Relaxed structures: La3Rh2In3

One point defect at a time was put into La3Rh2In3: Rh vacancy; In vacancy (3-fold site); La vacancy (14-fold site). The perfect cell has 32 atoms. Its lattice was held, and the atoms relaxed.

La3Rh2In3 (P-1), relaxed in r2SCAN:
{"group": "P-1", "cell": {"a": 4.849, "b": 5.181, "c": 8.775, "alpha": 98.96, "beta": 106.04, "gamma": 90.0}, "sites": [["In", "1e", 0.5, 0.5, 0], ["In", "2i", 0.3626, 0.9474, 0.7249], ["La", "1a", 0, 0, 0], ["La", "2i", 0.1663, 0.5781, 0.3343], ["Rh", "2i", 0.2105, 0.1074, 0.4212]]}

La3Rh2In3 (P-1), relaxed in PBEsol:
{"group": "P-1", "cell": {"a": 4.78, "b": 5.13, "c": 8.631, "alpha": 81.04, "beta": 73.93, "gamma": 90.0}, "sites": [["In", "1e", 0.5, 0.5, 0], ["In", "2i", 0.3642, 0.9414, 0.2713], ["La", "1a", 0, 0, 0], ["La", "2i", 0.1676, 0.5806, 0.6661], ["Rh", "2i", 0.2129, 0.1099, 0.5744]]}

A neutral Rh vacancy in La3Rh2In3 (P-1), 32-atom cell, relaxed in r2SCAN:
31
Lattice="-7.6015 2.4245 -5.1022 0 9.698 0 9.2661 2.4245 -5.1251" pbc="T T T"
La 1.602 4.854 -10.185
La 1.675 9.698 -10.155
La -1.52 4.845 -8.091
La -1.512 9.691 -8.092
In 1.23 7.275 -7.617
In 1.182 12.121 -7.602
La 3.925 4.848 -7.273
La 4.012 9.703 -7.256
Rh -2.629 4.878 -5.677
Rh 5.765 7.282 -5.732
Rh -2.615 9.664 -5.701
Rh 5.814 12.115 -5.717
In 6.984 4.864 -5.509
In -1.395 7.271 -5.424
In 6.975 9.683 -5.37
In -1.475 12.121 -5.419
La 0.827 4.824 -5.092
La 0.839 9.722 -5.065
In -5.273 9.756 -4.866
In 3.116 2.414 -4.84
In -5.279 4.797 -4.822
In 3.085 7.284 -4.809
Rh 4.287 4.852 -4.672
Rh -4.129 7.275 -4.621
Rh 4.284 9.696 -4.529
La -2.281 4.942 -2.965
La -2.301 9.6 -2.988
In 0.376 2.425 -2.522
In 0.464 7.275 -2.518
La 3.154 4.837 -2.171
La 3.217 9.716 -2.015

A neutral Rh vacancy in La3Rh2In3 (P-1), 32-atom cell, relaxed in PBEsol:
31
Lattice="-7.4722 2.3898 -5.0476 0 9.559 0 9.1157 2.3898 -5.0809" pbc="T T T"
La 1.673 9.558 -10.066
La -1.485 4.771 -8.021
La -1.476 9.556 -8.026
In 1.22 7.172 -7.555
In 1.191 11.945 -7.544
La 3.884 4.786 -7.207
La 3.951 9.556 -7.18
Rh 5.632 7.178 -5.694
Rh 5.692 11.942 -5.67
Rh -2.611 4.815 -5.633
Rh -2.604 9.519 -5.648
In 6.906 4.803 -5.47
In -1.332 7.169 -5.395
In -1.453 11.947 -5.356
In 6.902 9.537 -5.35
La 0.812 4.751 -5.05
La 9.044 2.394 -5.043
La 0.817 9.588 -5.02
In 3.032 2.381 -4.771
In -5.215 9.629 -4.769
In -5.215 4.713 -4.749
In 2.999 7.179 -4.739
Rh 4.253 4.782 -4.602
Rh -4.031 7.169 -4.558
Rh 4.25 9.557 -4.476
La -2.251 9.462 -2.961
La -2.227 4.874 -2.943
In 0.379 2.389 -2.502
In 0.455 7.173 -2.497
La 3.098 4.769 -2.151
La 3.155 9.571 -1.991

A neutral In vacancy (3-fold site) in La3Rh2In3 (P-1), 32-atom cell, relaxed in r2SCAN:
31
Lattice="-7.6015 2.4245 -5.1022 0 9.698 0 9.2661 2.4245 -5.1251" pbc="T T T"
La -1.49 4.948 -8.068
La -1.498 9.608 -8.069
In 1.226 12.117 -7.708
In 1.36 7.276 -7.547
La 3.997 4.822 -7.256
La 4.04 9.732 -7.276
Rh -2.631 4.854 -5.655
Rh 5.902 7.184 -5.696
Rh 5.862 12.193 -5.68
Rh -2.681 9.691 -5.643
In -1.459 12.118 -5.45
In 7.015 9.693 -5.41
In -1.495 7.278 -5.26
La 9.098 2.551 -5.117
La 0.838 4.864 -5.103
La 9.121 7.15 -5.108
La 0.84 9.682 -5.121
In 3.165 7.271 -4.864
In 3.113 2.423 -4.754
In -5.341 4.847 -4.839
In -5.451 9.702 -4.843
Rh 4.481 4.836 -4.666
Rh -4.171 2.407 -4.584
Rh -4.206 7.293 -4.56
Rh 4.359 9.71 -4.617
La -2.359 4.748 -2.931
La -2.36 9.797 -2.938
In 0.541 2.428 -2.643
In 0.345 7.275 -2.5
La 3.16 4.895 -2.173
La 3.155 9.66 -2.164

A neutral In vacancy (3-fold site) in La3Rh2In3 (P-1), 32-atom cell, relaxed in PBEsol:
31
Lattice="-7.4722 2.3898 -5.0476 0 9.559 0 9.1157 2.3898 -5.0809" pbc="T T T"
La -1.453 4.85 -7.994
La -1.458 9.494 -7.992
In 1.217 11.944 -7.633
In 1.322 7.171 -7.471
La 3.934 4.754 -7.183
La 3.976 9.588 -7.196
Rh -2.623 4.788 -5.61
Rh 5.797 7.071 -5.639
Rh -2.673 9.551 -5.601
Rh 5.76 12.027 -5.633
In 6.929 9.555 -5.4
In -1.4 11.944 -5.411
In -1.419 7.175 -5.247
La 8.932 2.524 -5.076
La 8.954 7.041 -5.066
La 0.838 9.551 -5.069
La 0.834 4.787 -5.05
In -5.286 4.779 -4.77
In 3.092 7.163 -4.79
In -5.398 9.561 -4.776
In 3.055 2.394 -4.71
Rh 4.44 4.771 -4.595
Rh 4.317 9.567 -4.552
Rh -4.074 2.373 -4.526
Rh -4.098 7.187 -4.496
La -2.316 4.686 -2.92
La -2.32 9.649 -2.928
In 0.521 2.395 -2.615
In 0.348 7.17 -2.485
La 3.125 4.822 -2.149
La 3.095 9.525 -2.137

A neutral La vacancy (14-fold site) in La3Rh2In3 (P-1), 32-atom cell, relaxed in r2SCAN:
{"group": "P-1", "cell": {"a": 9.471, "b": 9.698, "c": 10.863, "alpha": 102.9, "beta": 111.92, "gamma": 104.83}, "sites": [["In", "2i", 0.1588, 0.2561, 0.8916], ["In", "2i", 0.1612, 0.7681, 0.8903], ["In", "2i", 0.251, 0.3768, 0.2516], ["In", "2i", 0.2512, 0.874, 0.2534], ["In", "2i", 0.3342, 0.9853, 0.6071], ["In", "2i", 0.338, 0.4885, 0.6166], ["La", "1c", 0, 0.5, 0], ["La", "2i", 0.0447, 0.6068, 0.3799], ["La", "2i", 0.0474, 0.1032, 0.3689], ["La", "2i", 0.4366, 0.1364, 0.12], ["La", "2i", 0.4568, 0.6473, 0.1201], ["La", "2i", 0.4995, 0.2517, 0.4994], ["Rh", "2i", 0.2363, 0.2232, 0.6583], ["Rh", "2i", 0.2428, 0.7267, 0.6632], ["Rh", "2i", 0.2588, 0.5252, 0.8446], ["Rh", "2i", 0.2705, 0.0271, 0.8383]]}

A neutral La vacancy (14-fold site) in La3Rh2In3 (P-1), 32-atom cell, relaxed in PBEsol:
{"group": "P-1", "cell": {"a": 9.329, "b": 9.559, "c": 10.706, "alpha": 102.9, "beta": 111.59, "gamma": 104.84}, "sites": [["In", "2i", 0.1583, 0.2557, 0.8963], ["In", "2i", 0.1613, 0.7715, 0.8966], ["In", "2i", 0.2511, 0.3765, 0.2513], ["In", "2i", 0.2514, 0.8738, 0.252], ["In", "2i", 0.3326, 0.9839, 0.6027], ["In", "2i", 0.336, 0.4865, 0.6114], ["La", "1c", 0, 0.5, 0], ["La", "2i", 0.0435, 0.605, 0.3778], ["La", "2i", 0.0453, 0.1035, 0.3695], ["La", "2i", 0.4431, 0.1395, 0.1217], ["La", "2i", 0.4582, 0.6469, 0.1217], ["La", "2i", 0.4999, 0.2516, 0.4995], ["Rh", "2i", 0.2316, 0.2224, 0.6594], ["Rh", "2i", 0.2371, 0.7252, 0.6635], ["Rh", "2i", 0.2619, 0.5262, 0.8446], ["Rh", "2i", 0.2749, 0.0284, 0.8393]]}
